GaAl6BAs8 (P-42m)

This crystal was modelled from GaAl6BN8 (P-42m; itself made from GaAl3N4 by substitution) by replacing N by As.

VASP relaxed the cell in PBE, with PBE PAW potentials (B, Al, Ga_d, As), a 520 eV cutoff, Gaussian smearing of 0.02 eV. That geometry also served for mBJ (VASP). A copy was also relaxed with the machine-learned potential PET-OMAD-S.

Computing times, on virtual CPUs of a shared server
Method | k-points | One run
PBE (VASP) | 5×5×2 | 5 min on 1 CPU
mBJ (VASP) | 5×5×2 | 9.1 min on 2 CPUs
PET-OMAD-S | n/a | under 1 s on 1 CPU
One run is the wall time to compute the 16-atom cell from scratch, at fixed geometry with those k-points, plus any analysis of its bands, orbitals and charges, which differs between methods.

Property | Method and value
Band gap (eV) | PBE gives 0.73, mBJ gives 1.41
Formation energy (eV/atom) | PBE gives −0.348, PET-OMAD-S gives −0.304
Volume per atom (Å³) | PBE gives 22.24, PET-OMAD-S gives 21.58
Bulk modulus (GPa) | PET-OMAD-S gives 72
Harmonic-mean electron mass (m_e) | PBE gives 0.171, mBJ gives 0.212
Harmonic-mean hole mass (m_e) | PBE gives 0.20, mBJ gives 0.28

In PBE the gap is indirect; the valence edge is mainly As p.

At 0 K, PET-OMAD-S finds no imaginary vibration in a supercell of 64 atoms.

The crystal is tetragonal (P-42m). Its primitive cell in POSCAR format:
GaAl6BAs8
1.0
0 -5.6245 0
5.6245 0 0
0 0 11.246
B As Al Ga
1 8 6 1
Direct
0 0 0.5
0.2244 0.7756 0.3901
0.7756 0.2244 0.3901
0.2545 0.2545 0.1304
0.7455 0.7455 0.1304
0.2545 0.7455 0.8696
0.7455 0.2545 0.8696
0.2244 0.2244 0.6099
0.7756 0.7756 0.6099
0.5 0 0.26
0 0.5 0.26
0.5 0.5 0
0.5 0 0.74
0 0.5 0.74
0.5 0.5 0.5
0 0 0

Al has 4 As at 2.44 to 2.52 Å; Ga has 4 As at 2.50 Å; B has 4 As at 2.17 Å.